Relaxed structures: Ga4TeSe3

One point defect at a time was put into Ga4TeSe3: Ga vacancy (site 1 of 4); Ga-on-Te antisite. The perfect cell has 32 atoms. Its lattice was held, and the atoms relaxed.

Ga4TeSe3 (P3m1), relaxed in rVV10:
{"group": "P3m1", "cell": {"a": 3.931, "c": 16.282}, "sites": [["Ga", "1a", 0, 0, 0.6693], ["Ga", "1a", 0, 0, 0.8218], ["Ga", "1b", "1/3", "2/3", 0.182], ["Ga", "1b", "1/3", "2/3", 0.3339], ["Se", "1a", 0, 0, 0.4042], ["Se", "1b", "1/3", "2/3", 0.5994], ["Se", "1b", "1/3", "2/3", 0.8922], ["Te", "1a", 0, 0, 0.0973]]}

A neutral Ga vacancy (site 1 of 4) in Ga4TeSe3 (P3m1), 32-atom cell, relaxed in rVV10:
31
Lattice="7.8612 0 0 -3.9306 6.808 0 0 0 16.2824" pbc="T T T"
Se -1.622 5.474 1.609
Se 4.042 2.203 1.781
Se 0.187 1.824 2.363
Se 2.443 5.732 2.363
Ga -1.78 3.353 2.812
Ga 0.136 6.671 2.812
Ga 2.096 3.327 2.977
Ga 7.604 0.147 4.726
Ga 3.806 0.056 5.278
Ga 5.784 3.482 5.278
Ga 1.871 3.457 5.49
Se -2.28 5.854 6.136
Se -0.153 2.264 6.39
Se 1.892 5.807 6.39
Se 3.877 2.299 6.503
Se 3.899 0.011 9.708
Se 7.838 0.012 9.695
Se 1.932 3.422 9.698
Se 5.87 3.424 9.708
Ga -0.026 2.277 10.85
Ga 3.897 2.287 10.846
Ga 1.945 5.69 10.85
Ga -1.998 5.691 10.865
Ga -0.018 2.268 13.338
Ga 3.906 2.282 13.33
Ga 1.956 5.687 13.338
Ga -1.993 5.688 13.353
Te 3.92 0.014 14.732
Te 1.943 3.415 14.748
Te 5.878 3.404 14.732
Te 7.841 0.01 14.773

A neutral Ga-on-Te antisite in Ga4TeSe3 (P3m1), 32-atom cell, relaxed in rVV10:
{"group": "P3m1", "cell": {"a": 7.861, "c": 16.282}, "sites": [["Ga", "1a", 0, 0, 0.1804], ["Ga", "1a", 0, 0, 0.3325], ["Ga", "1a", 0, 0, 0.9514], ["Ga", "1c", "2/3", "1/3", 0.6641], ["Ga", "1c", "2/3", "1/3", 0.8166], ["Ga", "3d", 0.1473, 0.2945, 0.8155], ["Ga", "3d", 0.1651, 0.3302, 0.6621], ["Ga", "3d", 0.5003, 0.0006, 0.3307], ["Ga", "3d", 0.5009, 0.0018, 0.1781], ["Se", "1a", 0, 0, 0.588], ["Se", "1c", "2/3", "1/3", 0.1066], ["Se", "1c", "2/3", "1/3", 0.4007], ["Se", "3d", 0.1662, 0.3324, 0.1084], ["Se", "3d", 0.1672, 0.3345, 0.4005], ["Se", "3d", 0.501, 0.002, 0.5929], ["Te", "3d", 0.0044, 0.5022, 0.8984]]}
